Relaxed structures: MoO3

In MoO3, one O atom in 24 (site 2 of 3) was replaced by N, F or P. All runs used one cell of 32 atoms, in which the atoms and the lattice relaxed.

N substituting for O (site 2 of 3) in MoO3 (P21/m), 1 in 24, spin-polarized, relaxed in r2SCAN+rVV10:
32
Lattice="0 -7.3807 0 2.2301 -3.6903 6.9071 -7.7725 3.6903 0.0077" pbc="T T T"
O -6.788 -0.87 0.308
O -6.788 2.715 0.308
O -2.913 -4.623 0.354
O -2.913 -0.913 0.354
Mo -6.942 -4.649 1.971
Mo -3.068 -4.607 2.013
Mo -6.942 -0.887 1.971
Mo -3.068 -0.929 2.013
O -0.903 -4.653 2.231
O -4.809 -4.541 2.235
O -4.809 -0.995 2.235
O -0.903 -0.883 2.231
O -2.827 -6.458 2.535
O -2.731 -2.768 2.524
N -6.677 -2.768 2.566
O -6.605 0.923 2.565
O 1.112 -8.32 4.414
O -2.771 -4.609 4.368
O 1.112 -4.596 4.414
O -2.771 -0.927 4.368
O -0.764 -6.458 4.65
O -4.624 -6.458 4.703
O -4.628 -2.768 4.684
O -0.746 -2.768 4.672
Mo -2.49 -6.458 4.908
Mo 1.408 -6.458 4.891
Mo -2.474 -2.768 4.911
Mo 1.414 -2.768 4.938
O 1.258 -10.148 6.601
O -2.619 -6.458 6.573
O 1.2 -6.458 6.556
O -2.611 -2.768 6.574

N substituting for O (site 2 of 3) in MoO3 (P21/m), 1 in 24, spin-polarized, relaxed in rVV10:
32
Lattice="0 -7.4526 0 2.2515 -3.7263 7.0795 -7.8494 3.7263 0.0087" pbc="T T T"
O -6.853 -0.888 0.335
O -6.853 2.752 0.335
O -2.94 -4.665 0.373
O -2.94 -0.925 0.373
Mo -7 -4.685 2.021
Mo -7 -0.904 2.021
Mo -3.084 -4.652 2.056
Mo -3.084 -0.938 2.056
O -0.911 -4.698 2.286
O -4.85 -4.589 2.289
O -4.85 -1 2.289
O -0.911 -0.891 2.286
O -2.852 -6.521 2.589
N -6.74 -2.795 2.631
O -2.756 -2.795 2.581
O -6.676 0.932 2.624
O 1.12 -8.402 4.53
O -2.802 -4.654 4.482
O 1.12 -4.64 4.53
O -2.802 -0.935 4.482
O -4.674 -6.521 4.824
O -0.775 -6.521 4.767
O -4.679 -2.795 4.798
O -0.76 -2.795 4.796
Mo -2.525 -6.521 5.037
Mo 1.411 -6.521 5.013
Mo -2.511 -2.795 5.039
Mo 1.417 -2.795 5.064
O 1.266 -10.247 6.75
O -2.642 -6.521 6.724
O 1.217 -6.521 6.702
O -2.647 -2.795 6.725

F substituting for O (site 2 of 3) in MoO3 (P21/m), 1 in 24, spin-polarized, relaxed in r2SCAN+rVV10:
32
Lattice="0 -7.5204 0 1.9669 -3.7602 6.9733 -7.4672 3.7602 0.172" pbc="T T T"
O -2.803 -4.699 0.454
O -6.524 -0.896 0.472
O -2.803 -0.941 0.454
O -6.524 2.776 0.472
Mo -6.492 -4.783 2.132
Mo -2.758 -4.701 2.115
Mo -6.492 -0.857 2.132
Mo -2.758 -0.94 2.115
O -0.852 -4.757 2.34
O -0.852 -0.884 2.34
O -4.657 -4.645 2.436
O -4.657 -0.996 2.436
O -2.805 -6.58 2.605
O -2.706 -2.82 2.608
O -6.491 0.94 2.628
F -6.488 -2.82 2.694
O 1.021 -8.451 4.482
O -2.714 -4.701 4.535
O 1.021 -4.709 4.482
O -2.714 -0.94 4.535
O -0.854 -6.58 4.708
O -0.848 -2.82 4.699
O -4.607 -6.58 4.779
O -4.608 -2.82 4.802
Mo -2.785 -6.58 5.039
Mo 0.95 -6.58 5.034
Mo -2.782 -2.82 5.035
Mo 0.956 -2.82 5.003
O 1.027 -10.341 6.664
O -2.721 -6.58 6.703
O 1.003 -6.58 6.694
O -2.689 -2.82 6.697

F substituting for O (site 2 of 3) in MoO3 (P21/m), 1 in 24, spin-polarized, relaxed in rVV10:
32
Lattice="0 -7.6064 0 1.9954 -3.8032 7.1412 -7.5499 3.8032 0.169" pbc="T T T"
O -2.835 -4.753 0.48
O -2.835 -0.952 0.48
O -6.593 -0.909 0.486
O -6.593 2.811 0.486
Mo -6.562 -4.838 2.168
Mo -2.787 -4.754 2.164
Mo -2.787 -0.951 2.164
Mo -6.562 -0.867 2.168
O -0.861 -4.81 2.389
O -0.861 -0.894 2.389
O -4.711 -4.698 2.486
O -4.711 -1.007 2.486
O -2.836 -6.656 2.659
O -2.735 -2.852 2.662
O -6.562 0.951 2.66
F -6.561 -2.852 2.751
O 1.031 -8.55 4.602
O -2.745 -4.754 4.644
O 1.031 -4.762 4.602
O -2.745 -0.951 4.644
O -0.861 -6.656 4.829
O -0.854 -2.852 4.816
O -4.655 -6.656 4.892
O -4.653 -2.852 4.923
Mo 0.981 -2.852 5.129
Mo -2.801 -6.656 5.157
Mo 0.975 -6.656 5.155
Mo -2.797 -2.852 5.156
O 1.047 -10.459 6.813
O -2.748 -6.656 6.844
O 1.023 -6.656 6.838
O -2.712 -2.852 6.841

P substituting for O (site 2 of 3) in MoO3 (P21/m), 1 in 24, spin-polarized, relaxed in r2SCAN+rVV10:
32
Lattice="0 -7.3825 0 2.1006 -3.6912 7.7018 -7.4747 3.6912 0.0306" pbc="T T T"
O -6.529 -1.07 0.042
O -6.529 2.915 0.042
O -3.017 -4.585 0.83
O -3.017 -0.951 0.83
Mo -6.57 -4.659 1.691
Mo -6.57 -0.878 1.691
O -6.35 0.923 2.131
O -0.795 -4.73 2.344
O -0.795 -0.807 2.344
Mo -2.668 -4.609 2.452
Mo -2.668 -0.928 2.452
O -4.863 -4.11 2.696
O -4.863 -1.426 2.696
O -2.541 -2.768 2.944
O -2.917 -6.46 2.978
P -5.622 -2.768 3.204
O -2.647 -4.605 4.777
O -2.647 -0.932 4.777
O -0.692 -2.768 5.032
O -0.744 -6.46 5.126
O 1.127 -8.3 5.266
O -4.538 -6.46 5.312
O 1.127 -4.619 5.266
Mo -2.679 -6.46 5.415
O -4.429 -2.768 5.515
Mo -2.598 -2.768 5.475
Mo 1.015 -6.46 5.716
Mo 1.043 -2.768 5.706
O -2.505 -6.46 7.068
O -2.349 -2.768 7.124
O 0.865 -10.151 7.369
O 0.984 -6.46 7.407

P substituting for O (site 2 of 3) in MoO3 (P21/m), 1 in 24, spin-polarized, relaxed in rVV10:
32
Lattice="0 -7.4716 0 2.1348 -3.7358 7.8929 -7.5433 3.7358 0.0168" pbc="T T T"
O -6.594 -1.105 0.042
O -6.594 2.972 0.042
O -3.043 -4.656 0.855
O -3.043 -0.948 0.855
Mo -6.631 -4.714 1.712
Mo -6.631 -0.889 1.712
O -6.405 0.934 2.131
O -0.801 -4.787 2.4
O -0.801 -0.817 2.4
Mo -2.7 -4.666 2.502
Mo -2.7 -0.938 2.502
O -4.916 -4.169 2.736
O -4.916 -1.434 2.736
O -2.946 -6.538 3.042
O -2.571 -2.802 2.99
P -5.683 -2.802 3.273
O -2.659 -4.655 4.889
O -2.659 -0.949 4.889
O -0.682 -2.802 5.149
O -0.728 -6.538 5.243
O 1.152 -8.398 5.423
O -4.557 -6.538 5.436
O 1.152 -4.678 5.423
Mo -2.666 -6.538 5.538
Mo -2.595 -2.802 5.608
O -4.467 -2.802 5.68
Mo 1.08 -2.802 5.849
Mo 1.061 -6.538 5.887
O -2.499 -6.538 7.215
O -2.342 -2.802 7.279
O 0.89 -10.273 7.531
O 0.959 -6.538 7.593
